Relaxed structures: Ti3VO8

Biaxial strain was applied to Ti3VO8 in the (001) plane. Positive strain is tensile. Indices refer to the conventional cell of the ordered crystal (Cm). The atoms and the rest of the lattice relaxed, so that the only stress is the imposed one.

Ti3VO8 (Cm), spin-polarized, relaxed in PBEsol:
{"group": "Cm", "cell": {"a": 12.091, "b": 3.714, "c": 6.503, "beta": 107.07}, "sites": [["O", "2a", 0.0545, 0, 0.3614], ["O", "2a", 0.1347, 0, 0.0032], ["O", "2a", 0.1365, 0.5, 0.6997], ["O", "2a", 0.2388, 0.5, 0.3485], ["O", "2a", 0.263, 0, 0.6517], ["O", "2a", 0.3636, 0.5, 0.002], ["O", "2a", 0.3651, 0, 0.3], ["O", "2a", 0.441, 0.5, 0.6286], ["Ti", "2a", 0.1006, 0, 0.7093], ["Ti", "2a", 0.1971, 0, 0.2853], ["Ti", "2a", 0.3053, 0.5, 0.7181], ["V", "2a", 0.3999, 0.5, 0.2922]]}

Ti3VO8 (Cm), -1% biaxial strain in the (001) plane, spin-polarized, relaxed in PBEsol:
12
Lattice="-1.8387 -5.9852 -0.0069 1.8378 -5.9849 -0.0071 -0.0001 1.8975 6.272" pbc="T T T"
O -0.001 -10.355 0.006
O 0 -1.588 0.012
V 0 -10.213 1.815
Ti 0 -1.802 1.765
O 0 -3.805 1.87
O -0.001 -8.171 2.167
O 0 0.03 2.278
O -0.001 -10.07 3.91
O 0 -1.921 4.089
O -0.001 -6.291 4.388
Ti -0.001 -8.29 4.518
Ti 0 0.142 4.457

Ti3VO8 (Cm), +1% biaxial strain in the (001) plane, spin-polarized, relaxed in PBEsol:
12
Lattice="-1.8759 -6.1061 0.0075 1.8749 -6.1058 0.0075 0.0001 1.9201 6.1667" pbc="T T T"
O -0.001 -10.524 0.021
O 0 -1.654 0.026
V -0.001 -10.434 1.823
Ti 0 -1.88 1.778
O 0 -3.876 1.861
O -0.001 -8.364 2.165
O 0 0.031 2.221
O -0.001 -10.285 3.906
O 0 -1.95 4.021
O -0.001 -6.431 4.318
Ti -0.001 -8.44 4.421
Ti 0 0.135 4.364

Ti3VO8 (Cm), +2% biaxial strain in the (001) plane, spin-polarized, relaxed in PBEsol:
12
Lattice="-1.8945 -6.1666 0.0172 1.8935 -6.1663 0.0171 0.0001 1.9295 6.1193" pbc="T T T"
O -0.001 -10.61 0.036
O 0 -1.682 0.033
V -0.001 -10.552 1.831
Ti 0 -1.93 1.783
O 0 -3.911 1.858
O -0.001 -8.461 2.166
O 0 0.033 2.2
O -0.001 -10.392 3.908
O 0 -1.965 3.992
O -0.001 -6.505 4.292
Ti 0 0.136 4.322
Ti -0.001 -8.511 4.383

Ti3VO8 (Cm), +2% biaxial strain in the (001) plane, other dimensions held, spin-polarized, relaxed in PBEsol:
12
Lattice="-1.8945 -6.1666 -0.0011 1.8935 -6.1663 -0.0011 0.0002 1.9482 6.2168" pbc="T T T"
O -0.001 -10.613 0.002
O 0 -1.687 0.029
V -0.001 -10.544 1.814
Ti 0 -1.916 1.791
O 0 -3.898 1.864
O -0.001 -8.45 2.171
O 0 0.049 2.237
O -0.001 -10.384 3.928
O 0 -1.953 4.044
O -0.001 -6.497 4.345
Ti -0.001 -8.51 4.439
Ti 0 0.148 4.405
